Computed properties of CuSb2GaTe5 (P3m1)

The starting structure is that of Ge2Sb2Te5 (P-3m1), with Ge replaced by equal parts of Cu and Ga in one ordered arrangement.

Method
We optimised the atoms and lattice with plane-wave PBE+D3(BJ) in GPAW, keeping the symmetry.

Computing times, on virtual CPUs of a shared server
Method | k-points | One run
PBE+D3(BJ) (GPAW) | 8×8×2 | 1.9 min on 2 CPUs
rSCAN (VASP) | 8×8×2 | not given
One run is the wall time to compute the 9-atom cell from scratch, at fixed geometry with those k-points, plus any analysis of its bands, orbitals and charges, which differs between methods.

The density of states is a broadened average over interpolated bands, and can be 20% or more from the value at the Fermi level itself.

Structure
The crystal is trigonal (P3m1). Its primitive cell in POSCAR format:
CuSb2GaTe5
1.0
-2.0635 3.5741 0
-2.0635 -3.5741 0
0 0 16.326
Cu Ga Sb Te
1 1 2 5
Direct
0.6667 0.3333 0.8991
0.3333 0.6667 0.0878
0 0 0.315
0 0 0.6944
0 0 0.9893
0.6667 0.3333 0.1904
0.3333 0.6667 0.8152
0.3333 0.6667 0.4239
0.6667 0.3333 0.585

Properties
Property | PBE+D3(BJ)
Formation energy (eV/atom) | −0.111
Volume per atom (Å³) | 26.76
Density of states at E_F (states/eV per atom) | 0.29

It has no band gap in PBE+D3(BJ).